Relaxed structures: Rh2AgSi

Films of Rh2AgSi with (110) faces were cut to different thicknesses. Each has the bulk's composition, and bare surfaces. Indices refer to the conventional cell of the ordered crystal (P4/mmm). The in-plane lattice was held at the bulk's, and all atoms relaxed.

The (110) surface of Rh2AgSi (P4/mmm), 4.0 Å film, relaxed in r2SCAN:
8
Lattice="6.8413 0 0 0 4.054 0 0 0 15.0216" pbc="T T F"
Ag 0 0 6.512
Si 3.421 0 6.508
Rh 2.047 2.027 6.549
Rh 4.794 2.027 6.549
Rh 2.047 0 8.472
Rh 4.794 0 8.472
Ag 0 2.027 8.51
Si 3.421 2.027 8.514

The (110) surface of Rh2AgSi (P4/mmm), 4.0 Å film, relaxed in PBEsol:
8
Lattice="6.7668 0 0 0 4.0404 0 0 0 15.0216" pbc="T T F"
Ag 0 0 6.517
Si 3.383 0 6.489
Rh 2.01 2.02 6.561
Rh 4.757 2.02 6.561
Rh 2.01 0 8.461
Rh 4.757 0 8.461
Ag 0 2.02 8.504
Si 3.383 2.02 8.533

The (110) surface of Rh2AgSi (P4/mmm), 6.1 Å film, relaxed in r2SCAN:
12
Lattice="6.8413 0 0 0 4.054 0 0 0 17.0433" pbc="T T F"
Ag 0 0 6.452
Si 3.421 0 6.478
Rh 2.047 2.027 6.581
Rh 4.795 2.027 6.581
Rh 2.029 0 8.522
Rh 4.813 0 8.522
Ag 0 2.027 8.522
Si 3.421 2.027 8.522
Rh 2.047 2.027 10.462
Rh 4.795 2.027 10.462
Ag 0 0 10.591
Si 3.421 0 10.565

The (110) surface of Rh2AgSi (P4/mmm), 6.1 Å film, relaxed in PBEsol:
12
Lattice="6.7668 0 0 0 4.0404 0 0 0 17.0433" pbc="T T F"
Ag 0 0 6.472
Si 3.383 0 6.47
Rh 2.006 2.02 6.589
Rh 4.761 2.02 6.589
Rh 1.992 0 8.522
Rh 4.775 0 8.522
Ag 0 2.02 8.522
Si 3.383 2.02 8.522
Rh 2.006 2.02 10.454
Rh 4.761 2.02 10.454
Ag 0 0 10.571
Si 3.383 0 10.573

The (110) surface of Rh2AgSi (P4/mmm), 8.1 Å film, relaxed in r2SCAN:
16
Lattice="6.8413 0 0 0 4.054 0 0 0 19.0649" pbc="T T F"
Ag 0 0 6.462
Si 3.421 0 6.482
Rh 2.049 2.027 6.574
Rh 4.792 2.027 6.574
Rh 2.022 0 8.537
Rh 4.819 0 8.537
Ag 0 2.027 8.492
Si 3.421 2.027 8.532
Si 3.421 0 10.533
Rh 2.022 2.027 10.528
Rh 4.819 2.027 10.528
Ag 0 0 10.573
Rh 2.049 0 12.49
Rh 4.792 0 12.49
Ag 0 2.027 12.603
Si 3.421 2.027 12.583

The (110) surface of Rh2AgSi (P4/mmm), 8.1 Å film, relaxed in PBEsol:
16
Lattice="6.7668 0 0 0 4.0404 0 0 0 19.0649" pbc="T T F"
Ag 0 0 6.483
Si 3.383 0 6.473
Rh 2.009 2.02 6.587
Rh 4.758 2.02 6.587
Rh 1.985 0 8.537
Rh 4.781 0 8.537
Ag 0 2.02 8.502
Si 3.383 2.02 8.536
Si 3.383 0 10.529
Rh 1.985 2.02 10.528
Rh 4.781 2.02 10.528
Ag 0 0 10.563
Rh 2.009 0 12.478
Rh 4.758 0 12.478
Ag 0 2.02 12.581
Si 3.383 2.02 12.592
